Relaxed structures: Ag5In3Sb4

In Ag5In3Sb4, every In atom was replaced by Al, Au or Bi. Each began in the structure of Ag5In3Sb4, and the atoms and the lattice relaxed within its symmetry.

Ag5Au3Sb4 (Pmm2), held on the lattice of Ag5In3Sb4, relaxed in PBEsol (VASP):
{"group": "Pmm2", "cell": {"a": 4.117, "b": 4.14, "c": 16.002}, "sites": [["Ag", "1b", 0, 0.5, 0.8538], ["Ag", "1c", 0.5, 0, 0.1184], ["Ag", "1c", 0.5, 0, 0.5629], ["Ag", "1c", 0.5, 0, 0.8558], ["Ag", "1d", 0.5, 0.5, 0.9861], ["Au", "1a", 0, 0, 0.2669], ["Au", "1a", 0, 0, 0.7212], ["Au", "1a", 0, 0, 0.9845], ["Sb", "1b", 0, 0.5, 0.1349], ["Sb", "1b", 0, 0.5, 0.4779], ["Sb", "1d", 0.5, 0.5, 0.3369], ["Sb", "1d", 0.5, 0.5, 0.7006]]}
